Computed properties of Hf2SiGe (Immm)

This crystal was derived from Ti2SiGe (Immm; itself made from TiSi by substitution) by replacing Ti by Hf.

How was it computed?
Structure relaxed by r2SCAN in the program VASP. Also run on that structure: WC (Quantum ESPRESSO). Relaxed separately: PBEsol (VASP).

Computing times, on virtual CPUs of a shared Intel Xeon server
Method | k-points | One run
r2SCAN (VASP) | 12×12×12 | not given
r2SCAN (GPAW) | 12×12×12 | 4.9 min on 8 CPUs
PBEsol (VASP) | 12×12×12 | not given
WC (Quantum ESPRESSO) | 12×12×12 | not given
LAK (VASP) | 12×12×12 | not given
One run is the wall time to compute the 4-atom cell from scratch, at fixed geometry with those k-points, plus any analysis of its bands, orbitals and charges, which differs between methods.

A machine-learned potential finds that this structure, once disturbed, distorts and gains at least 6 meV per atom. The Fermi velocity is from interpolated bands, which at times puts it 10 to 20% too low. The density of states is a broadened average over interpolated bands, and can be 20% or more from the value at the Fermi level itself.

Where are the atoms?
The crystal is orthorhombic (Immm). Its primitive cell in extended XYZ format, in Å:
4
Lattice="-1.9446 2.4727 3.7648 1.9446 -2.4727 3.7648 1.9446 2.4727 -3.7648" pbc="T T T"
Si 0 0 3.765
Hf 1.945 0 1.899
Hf 0 2.473 1.865
Ge 0 0 0

What does the calculation predict?
Property | r2SCAN | PBEsol | WC
Formation energy (eV/atom) | −0.464 | −0.534 | n/a
Volume per atom (Å³) | 18.10 | 17.61 | n/a
Density of states at E_F (states/eV per atom) | 0.38 | 0.46 | 0.44
Mean Fermi velocity (10⁵ m/s) | 5.7 | 5.1 | 5.2

It has no band gap in r2SCAN, and the states at the Fermi level are mainly Hf d. The machine-learned potential SevenNet-l3i5 has no result, as it relaxes the parent to another structure.